Relaxed structures: MnFe14Co

One point defect at a time was put into MnFe14Co: Fe vacancy (site 2 of 6); Fe vacancy (site 3 of 6). The perfect cell has 32 atoms. Its lattice was held, and the atoms relaxed.

MnFe14Co (Cmmm), spin-polarized, relaxed in PBEsol:
{"group": "Cmmm", "cell": {"a": 5.584, "b": 7.882, "c": 7.884}, "sites": [["Co", "2b", 0, 0.5, 0], ["Fe", "2c", 0, 0.5, 0.5], ["Fe", "2d", 0, 0, 0.5], ["Fe", "4e", 0.25, 0.25, 0], ["Fe", "4f", 0.25, 0.25, 0.5], ["Fe", "8n", 0, 0.2496, 0.2499], ["Fe", "8o", 0.2492, 0, 0.2487], ["Mn", "2a", 0, 0, 0]]}

MnFe14Co (Cmmm), spin-polarized, relaxed in r2SCAN (doubtful):
{"group": "Cmmm", "cell": {"a": 5.695, "b": 8.07, "c": 8.081}, "sites": [["Co", "2b", 0, 0.5, 0], ["Fe", "2c", 0, 0.5, 0.5], ["Fe", "2d", 0, 0, 0.5], ["Fe", "4e", 0.25, 0.25, 0], ["Fe", "4f", 0.25, 0.25, 0.5], ["Fe", "8n", 0, 0.2447, 0.2492], ["Fe", "8o", 0.2428, 0.5, 0.2517], ["Mn", "2a", 0, 0, 0]]}

A neutral Fe vacancy (site 2 of 6) in MnFe14Co (Cmmm), 32-atom cell, spin-polarized, relaxed in PBEsol:
{"group": "Immm", "cell": {"a": 5.584, "b": 7.882, "c": 15.767}, "sites": [["Co", "4j", 0, 0.5, 0.2485], ["Fe", "2a", 0, 0, 0], ["Fe", "2b", 0, 0.5, 0.5], ["Fe", "2d", 0, 0.5, 0], ["Fe", "8k", 0.25, 0.25, 0.25], ["Fe", "8l", 0, 0.2513, 0.1243], ["Fe", "8l", 0, 0.2514, 0.3743], ["Fe", "8m", 0.2418, 0, 0.3781], ["Fe", "8m", 0.2481, 0, 0.1258], ["Fe", "8n", 0.2434, 0.2446, 0.5], ["Mn", "4i", 0, 0, 0.2509]]}

A neutral Fe vacancy (site 2 of 6) in MnFe14Co (Cmmm), 32-atom cell, spin-polarized, relaxed in r2SCAN (doubtful):
{"group": "Immm", "cell": {"a": 5.695, "b": 8.07, "c": 16.161}, "sites": [["Co", "4j", 0, 0.5, 0.2476], ["Fe", "2a", 0, 0, 0], ["Fe", "2b", 0, 0.5, 0.5], ["Fe", "2d", 0, 0.5, 0], ["Fe", "8k", 0.25, 0.25, 0.25], ["Fe", "8l", 0, 0.2467, 0.1235], ["Fe", "8l", 0, 0.2502, 0.3721], ["Fe", "8m", 0.2439, 0.5, 0.3751], ["Fe", "8m", 0.2446, 0, 0.3819], ["Fe", "8n", 0.2368, 0.239, 0.5], ["Mn", "4i", 0, 0, 0.2523]]}

A neutral Fe vacancy (site 3 of 6) in MnFe14Co (Cmmm), 32-atom cell, spin-polarized, relaxed in PBEsol:
{"group": "C2/m", "cell": {"a": 9.659, "b": 15.767, "c": 5.584, "beta": 125.32}, "sites": [["Co", "4i", 0.2471, 0.5, 0.5009], ["Fe", "2a", 0, 0, 0], ["Fe", "2b", 0, 0.5, 0], ["Fe", "2c", 0, 0, 0.5], ["Fe", "4e", 0.25, 0.25, 0], ["Fe", "4f", 0.25, 0.25, 0.5], ["Fe", "4g", 0, 0.2511, 0], ["Fe", "4h", 0, 0.2512, 0.5], ["Fe", "8j", 0.0003, 0.1254, 0.749], ["Fe", "8j", 0.001, 0.3788, 0.744], ["Fe", "8j", 0.2482, 0.3764, 0.2469], ["Fe", "8j", 0.2488, 0.1238, 0.2487], ["Mn", "4i", 0.247, 0.5, 0.9933]]}

A neutral Fe vacancy (site 3 of 6) in MnFe14Co (Cmmm), 32-atom cell, spin-polarized, relaxed in r2SCAN (doubtful):
{"group": "C2/m", "cell": {"a": 9.877, "b": 16.161, "c": 5.695, "beta": 125.21}, "sites": [["Co", "4i", 0.2471, 0, 0.4961], ["Fe", "2a", 0, 0, 0], ["Fe", "2b", 0, 0.5, 0], ["Fe", "2d", 0, 0.5, 0.5], ["Fe", "4e", 0.25, 0.25, 0], ["Fe", "4f", 0.25, 0.25, 0.5], ["Fe", "4g", 0, 0.2476, 0], ["Fe", "4h", 0, 0.2493, 0.5], ["Fe", "8j", 0.0007, 0.1199, 0.7351], ["Fe", "8j", 0.005, 0.3746, 0.7528], ["Fe", "8j", 0.242, 0.371, 0.2524], ["Fe", "8j", 0.2466, 0.1233, 0.2467], ["Mn", "4i", 0.2254, 0, 0.9403]]}
